Relaxed structures: K2PbSeTe

Films of K2PbSeTe with (010) faces were cut to different thicknesses. Each has the bulk's composition, and bare surfaces. Indices refer to the conventional cell of the ordered crystal (P21/m). The in-plane lattice was held at the bulk's, and all atoms relaxed.

The (010) surface of K2PbSeTe (P21/m), 6.8 Å film, relaxed in HSE06:
15
Lattice="9.9149 -0.0378 0 -2.1003 9.2189 0 0 0 17.5132" pbc="T T F"
K 5.399 1.101 5.759
Pb 2.123 5.095 5.938
Se 1.802 7.698 6.165
Te 5.115 4.663 6.4
K 8.332 3.545 6.828
Se 6.907 1.425 8.755
Pb 4.483 2.913 8.756
Te 1.111 4.296 8.757
K 3.994 7.31 8.756
K 0.017 7.669 8.759
K 8.333 3.542 10.685
Te 5.117 4.664 11.11
Se 1.805 7.698 11.35
Pb 2.126 5.094 11.576
K 5.398 1.103 11.753

The (010) surface of K2PbSeTe (P21/m), 6.8 Å film, relaxed in PBEsol:
15
Lattice="9.7001 -0.0009 0 -2.0212 9.1461 0 0 0 17.5132" pbc="T T F"
K 5.239 1.136 5.834
Pb 2.102 5.081 5.958
Se 1.742 7.676 6.213
Te 5.083 4.692 6.41
K 8.221 3.473 6.823
Se 6.802 1.406 8.758
Pb 4.413 2.966 8.758
Te 1.137 4.243 8.755
K 3.914 7.277 8.757
K -0.059 7.551 8.755
K 8.217 3.48 10.687
Te 5.079 4.692 11.106
Se 1.739 7.677 11.298
Pb 2.098 5.082 11.554
K 5.24 1.134 11.682

The (010) surface of K2PbSeTe (P21/m), 6.8 Å film, relaxed in r2SCAN:
15
Lattice="9.8543 -0.0061 0 -2.0582 9.1661 0 0 0 17.5132" pbc="T T F"
K 5.375 1.115 5.767
Pb 2.116 5.084 5.936
Se 1.774 7.689 6.181
Te 5.122 4.677 6.4
K 8.33 3.519 6.803
Se 6.919 1.403 8.755
Pb 4.497 2.905 8.756
Te 1.123 4.271 8.758
K 3.962 7.276 8.756
K -0.046 7.651 8.759
K 8.33 3.516 10.709
Te 5.125 4.68 11.11
Se 1.777 7.689 11.335
Pb 2.119 5.084 11.578
K 5.375 1.117 11.745

The (010) surface of K2PbSeTe (P21/m), 9.0 Å film, relaxed in HSE06:
20
Lattice="9.9149 -0.0378 0 -2.1003 9.2189 0 0 0 19.7691" pbc="T T F"
Pb 4.07 4.227 6.012
K 4.113 8.2 6.628
K 0.001 3.385 6.949
Te 3.793 1.414 7.035
Te 6.849 5.025 7.041
Se 2.477 5.52 7.858
K -0.924 8.182 8.149
Se 8.344 0.804 8.324
Pb 6.225 2.514 8.751
K 5.148 6.275 9.794
K 2.667 2.906 9.975
Pb 1.589 6.667 11.018
Se -0.529 8.377 11.445
K 8.739 0.999 11.62
Se 5.338 3.66 11.911
Te 0.966 4.155 12.728
Te 4.022 7.767 12.734
K 7.813 5.796 12.82
K 3.702 0.98 13.141
Pb 3.745 4.954 13.757

The (010) surface of K2PbSeTe (P21/m), 9.0 Å film, relaxed in PBEsol:
20
Lattice="9.7001 -0.0009 0 -2.0212 9.1461 0 0 0 19.7691" pbc="T T F"
Pb 3.902 4.347 6.095
K 4.029 8.226 6.732
Te 3.611 1.512 6.997
K 0.017 3.352 6.995
Te 6.695 5.106 7.011
Se 2.344 5.613 8.029
K -0.817 8.084 8.138
Se 8.184 0.848 8.392
Pb 6.061 2.592 8.735
K 5.124 6.282 9.803
K 2.555 2.862 9.966
Pb 1.618 6.553 11.034
Se -0.504 8.296 11.377
K 8.496 1.061 11.631
Se 5.335 3.532 11.74
Te 0.984 4.039 12.758
K 7.662 5.792 12.774
Te 4.068 7.633 12.772
K 3.65 0.918 13.037
Pb 3.778 4.798 13.674

The (010) surface of K2PbSeTe (P21/m), 9.0 Å film, relaxed in r2SCAN:
20
Lattice="9.8543 -0.0061 0 -2.0582 9.1661 0 0 0 19.7691" pbc="T T F"
Pb 3.998 4.26 6.032
K 4.117 8.147 6.607
Te 3.705 1.417 6.975
K 0.037 3.288 6.958
Te 6.813 5.015 7.028
Se 2.417 5.536 7.924
K -0.838 8.047 8.126
Se 8.289 0.762 8.353
Pb 6.164 2.493 8.735
K 5.152 6.319 9.785
K 2.644 2.84 9.984
Pb 1.632 6.666 11.034
Se -0.493 8.398 11.416
K 8.634 1.112 11.643
Se 5.38 3.623 11.845
Te 0.984 4.144 12.741
K 7.759 5.871 12.811
Te 4.092 7.743 12.794
K 3.68 1.012 13.162
Pb 3.798 4.9 13.737

The (010) surface of K2PbSeTe (P21/m), 11.3 Å film, relaxed in HSE06:
25
Lattice="9.9149 -0.0378 0 -2.1003 9.2189 0 0 0 22.0254" pbc="T T F"
Pb 2.436 5.254 5.709
K 3.943 1.624 6.441
Te 5.468 5.221 6.371
Se 1.663 7.677 6.372
K 8.193 3.049 6.526
Te 1.357 3.495 8.081
K 4.137 7.72 8.483
Se 6.342 1.749 8.733
K -0.221 6.588 8.681
Pb 5.177 4.185 9.121
K 4.16 0.945 11.011
K 8.54 2.544 11.014
Pb 2.371 4.336 11.014
Te 7.073 5.741 11.012
Se 2.049 6.984 11.013
Pb 5.176 4.19 12.903
Se 6.338 1.752 13.292
K -0.224 6.592 13.342
K 4.133 7.724 13.544
Te 1.351 3.499 13.944
K 8.188 3.054 15.5
K 3.938 1.629 15.583
Te 5.462 5.225 15.655
Se 1.657 7.682 15.653
Pb 2.431 5.259 16.316

The (010) surface of K2PbSeTe (P21/m), 11.3 Å film, relaxed in PBEsol:
25
Lattice="9.7001 -0.0009 0 -2.0212 9.1461 0 0 0 22.0254" pbc="T T F"
Pb 2.392 5.24 5.759
Te 5.391 5.197 6.392
Se 1.648 7.668 6.443
K 3.886 1.644 6.48
K 8.036 3.02 6.575
Te 1.352 3.479 8.119
K 4.097 7.655 8.538
K -0.218 6.542 8.697
Se 6.226 1.722 8.774
Pb 5.059 4.163 9.139
K 4.024 0.971 11.011
K 8.392 2.575 11.015
Pb 2.33 4.322 11.014
Te 6.931 5.738 11.011
Se 2.007 6.975 11.012
Pb 5.058 4.169 12.886
Se 6.221 1.727 13.252
K -0.221 6.546 13.325
K 4.091 7.659 13.49
Te 1.345 3.483 13.906
K 3.879 1.65 15.544
K 8.03 3.025 15.453
Te 5.384 5.201 15.635
Se 1.641 7.673 15.581
Pb 2.385 5.245 16.266

The (010) surface of K2PbSeTe (P21/m), 11.3 Å film, relaxed in r2SCAN:
25
Lattice="9.8543 -0.0061 0 -2.0582 9.1661 0 0 0 22.0254" pbc="T T F"
Pb 2.426 5.23 5.721
Te 5.471 5.209 6.341
K 3.939 1.651 6.437
Se 1.689 7.661 6.396
K 8.159 3.003 6.504
Te 1.337 3.454 8.113
K 4.16 7.676 8.529
K -0.235 6.572 8.673
Se 6.323 1.736 8.752
Pb 5.166 4.182 9.112
K 4.077 0.998 11.011
K 8.543 2.562 11.014
Pb 2.374 4.345 11.014
Te 7.044 5.778 11.011
Se 2.023 6.994 11.012
Pb 5.165 4.187 12.912
Se 6.319 1.74 13.273
K -0.239 6.576 13.35
K 4.155 7.68 13.498
Te 1.331 3.458 13.913
K 8.153 3.007 15.524
K 3.933 1.656 15.587
Se 1.683 7.666 15.628
Te 5.465 5.213 15.685
Pb 2.42 5.235 16.304

The (010) surface of K2PbSeTe (P21/m), 13.5 Å film, relaxed in HSE06:
30
Lattice="9.9149 -0.0378 0 -2.1003 9.2189 0 0 0 24.2812" pbc="T T F"
Pb 2.329 5.167 5.818
Te 5.352 5.193 6.265
K 3.932 1.581 6.376
Se 1.604 7.623 6.379
K 8.199 3.156 6.621
Te 1.383 3.497 8.387
K 4.074 7.702 8.553
Se 6.274 1.717 8.658
K -0.246 6.658 8.751
Pb 5.075 4.143 9.029
Te 6.94 5.921 10.795
K 3.79 1.137 10.872
K 8.372 2.64 10.958
Se 1.847 7.163 11.139
Pb 2.434 4.548 11.159
Se 5.968 2.017 13.143
Pb 5.381 4.632 13.122
K -0.557 6.54 13.324
K 4.024 8.044 13.409
Te 0.875 3.259 13.486
Pb 2.74 5.037 15.252
K 8.061 2.522 15.53
Se 1.541 7.463 15.624
K 3.741 1.478 15.728
Te 6.432 5.684 15.894
K -0.384 6.024 17.66
Se 6.211 1.557 17.903
K 3.883 7.599 17.905
Te 2.463 3.987 18.016
Pb 5.485 4.013 18.464

The (010) surface of K2PbSeTe (P21/m), 13.5 Å film, relaxed in PBEsol:
30
Lattice="9.7001 -0.0009 0 -2.0212 9.1461 0 0 0 24.2812" pbc="T T F"
Pb 2.266 5.174 5.891
Te 5.266 5.199 6.309
K 3.841 1.628 6.436
Se 1.577 7.641 6.464
K 8.03 3.163 6.684
Te 1.367 3.502 8.437
K 4.013 7.658 8.624
Se 6.142 1.707 8.704
K -0.233 6.634 8.793
Pb 4.948 4.138 9.061
Te 6.797 5.928 10.805
K 3.662 1.169 10.891
K 8.22 2.674 10.949
Pb 2.415 4.555 11.195
Se 1.808 7.165 11.178
Se 5.871 1.98 13.103
Pb 5.264 4.59 13.087
K -0.541 6.471 13.332
K 4.017 7.976 13.391
Te 0.882 3.216 13.476
Pb 2.731 5.007 15.22
K 7.912 2.51 15.489
Se 1.537 7.437 15.577
K 3.666 1.486 15.657
Te 6.313 5.642 15.844
K -0.351 5.981 17.597
Se 6.102 1.504 17.817
K 3.839 7.517 17.845
Te 2.414 3.945 17.972
Pb 5.413 3.971 18.39

The (010) surface of K2PbSeTe (P21/m), 13.5 Å film, relaxed in r2SCAN:
30
Lattice="9.8543 -0.0061 0 -2.0582 9.1661 0 0 0 24.2812" pbc="T T F"
Pb 2.309 5.159 5.822
Te 5.344 5.193 6.241
K 3.901 1.621 6.371
Se 1.616 7.622 6.402
K 8.163 3.138 6.596
Te 1.358 3.465 8.401
K 4.084 7.664 8.586
Se 6.243 1.711 8.662
K -0.246 6.645 8.753
Pb 5.058 4.147 9.022
Te 6.911 5.947 10.801
K 3.731 1.166 10.871
K 8.348 2.646 10.941
Se 1.846 7.155 11.149
Pb 2.443 4.541 11.162
Se 5.95 2.004 13.132
Pb 5.353 4.618 13.12
K -0.552 6.513 13.34
K 4.066 7.993 13.41
Te 0.886 3.213 13.481
Pb 2.739 5.012 15.259
K 8.043 2.514 15.528
Se 1.553 7.448 15.619
K 3.712 1.495 15.696
Te 6.438 5.694 15.88
K -0.367 6.021 17.686
Se 6.18 1.537 17.88
K 3.896 7.538 17.91
Te 2.453 3.966 18.041
Pb 5.488 4 18.46
